Crystal record: Eu2Co14Al3 (R-3m)

The starting structure is that of Pr2Co14Al3 (R-3m), with Pr replaced by Eu.

Method
VASP relaxed the atoms and the lattice in PBE+U, with PBE PAW potentials (Al, Co, Eu), a 520 eV cutoff, Gaussian smearing of 0.1 eV, U = 6 eV on Eu f and 4×4×4 k-points along the computed cell's own vectors. The spins are collinear and spin–orbit coupling is left out, so no moment has an orbital part. An atom's moment is the part within a sphere round it, so the atoms' moments needn't add up to the cell's. In a test, such moments on V to Ni lay typically 0.2 to 0.4 μB from measured ordered moments.

Computing times, on virtual CPUs of a shared Intel Xeon server
Method | k-points | Work | Runs | Total CPU time
PBE+U (VASP) | 4×4×4 | 1 cell of 19 atoms, relaxed | 5 | 7 h
A total includes any relaxation, mostly from another method's geometry, and further runs for band edges, spin states, other properties or references, whose cells and meshes can differ.

The PBE+U formation energy is against the pure elements, each relaxed by the same method, and has no fitted corrections. In a test on known compounds, such values lay typically 0.05 eV per atom from measured enthalpies, and over 0.18 in one case of ten. It doesn't show whether the crystal is stable against other compounds.

Structure
The crystal is trigonal, R-3m (No. 166, hexagonal axes), with a = 8.445 Å, c = 12.414 Å. These and the sites are of the conventional cell, and the computed one has 19 atoms.

Element | Site | Position | Spin moment in PBE+U (μB)
Al | 9d | 0, 1/2, 1/2 | −0.05
Co | 18f | 0, 0.2871, 0 | 1.33
Co | 18h | 0.0041, 0.5021, 0.1584 | 1.36
Co | 6c | 0, 0, 0.0914 | 1.52
Eu | 6c | 0, 0, 0.3434 | −6.71

Results
Net spin moment of the 19-atom cell: PBE+U gives 3.86 μB
Formation energy: PBE+U gives −0.049 eV/atom
Volume: PBE+U gives 13.45 Å³ per atom

In PBE+U the state given has antiparallel spins that don't cancel, and no gap or one of under 0.1 eV. Its spins started with sizes of 2.5 μB on Co and 7 μB on Eu. The crystal was relaxed from a start with the spin of Eu opposed to those of the 3d metals. No other order was tried, so the true one is left open. The relaxation kept the symmetry of the atoms and their starting spins. Any distortions of under 0.02 Å were then averaged out.